Crystal record: Sr2Al2O5 (Immm)

This crystal was modelled from Sr2B2O5 (Immm) by replacing B by Al.

Structure relaxed by PBEsol in the program VASP. Also run on that structure: the hybrid HSE06 (VASP). Relaxed separately: the machine-learned potential MACE-MPA-0 and r2SCAN (VASP).

Computing times, on virtual CPUs of a shared Intel Xeon server
Method | k-points | One run
PBEsol (VASP) | 8×8×8 | 3 min on 2 CPUs
r2SCAN (VASP) | 8×8×8 | 4.5 min on 4 CPUs
HSE06 (VASP) | 5×5×5 | 24 min on 16 CPUs
HSE06+BSE (VASP) | 6×6×6 | 36 min on 16 CPUs
MACE-MPA-0 | n/a | under 1 s on 1 CPU
One run is the wall time to compute the 9-atom cell from scratch, at fixed geometry with those k-points, plus any analysis of its bands, orbitals and charges, which differs between methods. The time of a method with +BSE in its name includes its semilocal bands and screening, but not the run whose gap it borrows.

A machine-learned potential finds that this structure, once disturbed, distorts and gains at least 82 meV per atom.

The crystal is orthorhombic (Immm). Its primitive cell in POSCAR format:
Sr2Al2O5
1.0
-3.6967 0 0
0 6.0105 0
1.8484 -3.0053 -7.9607
Al O Sr
2 5 2
Direct
0.8939 0.8939 0.7877
0.1061 0.1061 0.2123
0 0 0
0.834 0.0688 0.6679
0.166 0.9312 0.3321
0.834 0.5991 0.6679
0.166 0.4009 0.3321
0.6953 0.6953 0.3906
0.3047 0.3047 0.6094

Sr has 6 O at 2.48 to 2.62 Å; Al has 3 O at 1.69 to 1.70 Å.

Property | PBEsol | HSE06 | MACE-MPA-0 | r2SCAN
Band gap (eV) | 2.22 | 3.78 | n/a | 2.79
Formation energy (eV/atom) | −2.736 | n/a | −2.850 | −2.948
Volume per atom (Å³) | 19.65 | n/a | 20.28 | 19.85
Harmonic-mean electron mass (m_e) | 0.480 | n/a | n/a | 0.504
Harmonic-mean hole mass (m_e) | n/a | n/a | n/a | 1.75

In PBEsol the gap is direct; the valence edge is mainly O p; the conduction edge is mainly O s and O p. Excitons were added by the Bethe-Salpeter equation (HSE06+BSE, in VASP), on r2SCAN bands moved rigidly to the gap of HSE06. In tests, such excitons' binding energies lay 10 to 90% above those of published calculations. The ions are held still. In a polar crystal their screening weakens the real binding, at times severalfold if it is well under 1 eV. The equation's k-mesh and limited bands can put its refractive index 5% off, or 10% near the absorption edge. HSE06's gap is often 1 to 3 eV too narrow in a wide-gap crystal, and about 1 eV in a thin film, which puts the excitons too low by as much, and an index up to 15% too high. In HSE06+BSE, the lowest direct exciton's binding energy is 1.00 eV and the mean refractive index at 589 nm is 1.72. The binding energy counts from the smallest direct gap, and that exciton is dark or weak.

At 0 K, MACE-MPA-0 finds it unstable against strain.